Relaxed structures: TaSe2

In TaSe2, one Ta atom in 8 (site 1 of 2) was replaced by Y, Zr or La. All runs used one cell of 24 atoms, in which the atoms and the lattice relaxed.

TaSe2 (R3m), relaxed in r2SCAN+rVV10 (our DFT code):
{"group": "R3m", "cell": {"a": 3.469, "c": 38.007}, "sites": [["Se", "3a", 0, 0, 0.2903], ["Se", "3a", 0, 0, 0.4563], ["Se", "3a", 0, 0, 0.5432], ["Se", "3a", 0, 0, 0.71], ["Ta", "3a", 0, 0, 0.0002], ["Ta", "3a", 0, 0, 0.1663]]}

Y substituting for Ta (site 1 of 2) in TaSe2 (R3m), 1 in 8, relaxed in r2SCAN+rVV10 (our DFT code):
{"group": "R3m", "cell": {"a": 7.084, "c": 37.807}, "sites": [["Se", "3a", 0, 0, 0.2905], ["Se", "3a", 0, 0, 0.4589], ["Se", "3a", 0, 0, 0.5418], ["Se", "3a", 0, 0, 0.7088], ["Se", "9b", 0.0026, 0.5013, 0.5441], ["Se", "9b", 0.0037, 0.5018, 0.4568], ["Se", "9b", 0.0195, 0.5098, 0.2894], ["Se", "9b", 0.1767, 0.3535, 0.0434], ["Ta", "3a", 0, 0, 0.8341], ["Ta", "9b", 0.0001, 0.5, 0.9997], ["Ta", "9b", 0.0151, 0.5075, 0.8338], ["Y", "3a", 0, 0, 0.9998]]}

Y substituting for Ta (site 1 of 2) in TaSe2 (R3m), 1 in 8, relaxed in rVV10 (VASP):
{"group": "R3m", "cell": {"a": 7.189, "c": 38.021}, "sites": [["Se", "3a", 0, 0, 0.2904], ["Se", "3a", 0, 0, 0.4576], ["Se", "3a", 0, 0, 0.5418], ["Se", "3a", 0, 0, 0.7103], ["Se", "9b", 0.0191, 0.5096, 0.2892], ["Se", "9b", 0.1678, 0.3357, 0.7886], ["Se", "9b", 0.1685, 0.3369, 0.8772], ["Se", "9b", 0.1759, 0.3518, 0.0446], ["Ta", "3a", 0, 0, 0.1659], ["Ta", "9b", 0.1668, 0.3335, 0.3337], ["Ta", "9b", 0.1741, 0.3482, 0.4996], ["Y", "3a", 0, 0, 0.0002]]}

Y substituting for Ta (site 1 of 2) in TaSe2 (R3m), 1 in 8, relaxed in LDA (our DFT code):
{"group": "R3m", "cell": {"a": 6.936, "c": 36.376}, "sites": [["Se", "3a", 0, 0, 0.2881], ["Se", "3a", 0, 0, 0.4575], ["Se", "3a", 0, 0, 0.5436], ["Se", "3a", 0, 0, 0.7106], ["Se", "9b", 0.0012, 0.5006, 0.546], ["Se", "9b", 0.0036, 0.5018, 0.4554], ["Se", "9b", 0.0185, 0.5093, 0.287], ["Se", "9b", 0.1765, 0.353, 0.0453], ["Ta", "3a", 0, 0, 0.8346], ["Ta", "9b", 0.0003, 0.5001, 0.9994], ["Ta", "9b", 0.0132, 0.5066, 0.8341], ["Y", "3a", 0, 0, 0.9996]]}

Zr substituting for Ta (site 1 of 2) in TaSe2 (R3m), 1 in 8, relaxed in r2SCAN+rVV10 (our DFT code):
{"group": "R3m", "cell": {"a": 7.002, "c": 37.964}, "sites": [["Se", "3a", 0, 0, 0.2903], ["Se", "3a", 0, 0, 0.4587], ["Se", "3a", 0, 0, 0.5419], ["Se", "3a", 0, 0, 0.7093], ["Se", "9b", 0.0026, 0.5013, 0.5441], ["Se", "9b", 0.0031, 0.5016, 0.4566], ["Se", "9b", 0.0086, 0.5043, 0.2897], ["Se", "9b", 0.1711, 0.3421, 0.0433], ["Ta", "3a", 0, 0, 0.8338], ["Ta", "9b", 0.0146, 0.5073, 0.8337], ["Ta", "9b", 0.1667, 0.3334, 0.3331], ["Zr", "3a", 0, 0, 0.9998]]}

Zr substituting for Ta (site 1 of 2) in TaSe2 (R3m), 1 in 8, relaxed in LDA (our DFT code):
{"group": "R3m", "cell": {"a": 6.856, "c": 36.541}, "sites": [["Se", "3a", 0, 0, 0.288], ["Se", "3a", 0, 0, 0.4571], ["Se", "3a", 0, 0, 0.544], ["Se", "3a", 0, 0, 0.7111], ["Se", "9b", 0.0014, 0.5007, 0.546], ["Se", "9b", 0.0024, 0.5012, 0.4552], ["Se", "9b", 0.0082, 0.5041, 0.2873], ["Se", "9b", 0.1709, 0.3418, 0.0451], ["Ta", "3a", 0, 0, 0.8342], ["Ta", "9b", 0, 0.5, 0.9995], ["Ta", "9b", 0.0113, 0.5057, 0.834], ["Zr", "3a", 0, 0, 0.9995]]}

La substituting for Ta (site 1 of 2) in TaSe2 (R3m), 1 in 8, relaxed in r2SCAN+rVV10 (our DFT code):
{"group": "R3m", "cell": {"a": 7.165, "c": 37.719}, "sites": [["La", "3a", 0, 0, 0.9999], ["Se", "3a", 0, 0, 0.2908], ["Se", "3a", 0, 0, 0.4592], ["Se", "3a", 0, 0, 0.5415], ["Se", "3a", 0, 0, 0.7084], ["Se", "9b", 0.0026, 0.5013, 0.5439], ["Se", "9b", 0.0039, 0.5019, 0.457], ["Se", "9b", 0.0321, 0.5161, 0.2887], ["Se", "9b", 0.1834, 0.3668, 0.0441], ["Ta", "3a", 0, 0, 0.8341], ["Ta", "9b", 0.0001, 0.5001, 0.9996], ["Ta", "9b", 0.0155, 0.5077, 0.8338]]}

La substituting for Ta (site 1 of 2) in TaSe2 (R3m), 1 in 8, relaxed in rVV10 (VASP):
{"group": "R3m", "cell": {"a": 7.276, "c": 37.893}, "sites": [["La", "3a", 0, 0, 0], ["Se", "3a", 0, 0, 0.2901], ["Se", "3a", 0, 0, 0.4585], ["Se", "3a", 0, 0, 0.542], ["Se", "3a", 0, 0, 0.7092], ["Se", "9b", 0.0024, 0.5012, 0.5446], ["Se", "9b", 0.0039, 0.502, 0.4563], ["Se", "9b", 0.0312, 0.5156, 0.288], ["Se", "9b", 0.1829, 0.3657, 0.0449], ["Ta", "3a", 0, 0, 0.8341], ["Ta", "9b", 0.0002, 0.5001, 0.9997], ["Ta", "9b", 0.0159, 0.5079, 0.8337]]}

La substituting for Ta (site 1 of 2) in TaSe2 (R3m), 1 in 8, relaxed in LDA (our DFT code):
{"group": "R3m", "cell": {"a": 7.02, "c": 36.26}, "sites": [["La", "3a", 0, 0, 0], ["Se", "3a", 0, 0, 0.2885], ["Se", "3a", 0, 0, 0.4579], ["Se", "3a", 0, 0, 0.5429], ["Se", "3a", 0, 0, 0.7103], ["Se", "9b", 0.0013, 0.5007, 0.5458], ["Se", "9b", 0.0042, 0.5021, 0.4555], ["Se", "9b", 0.0316, 0.5158, 0.2863], ["Se", "9b", 0.1838, 0.3676, 0.0461], ["Ta", "3a", 0, 0, 0.8345], ["Ta", "9b", 0.0002, 0.5001, 0.9994], ["Ta", "9b", 0.0153, 0.5076, 0.8339]]}
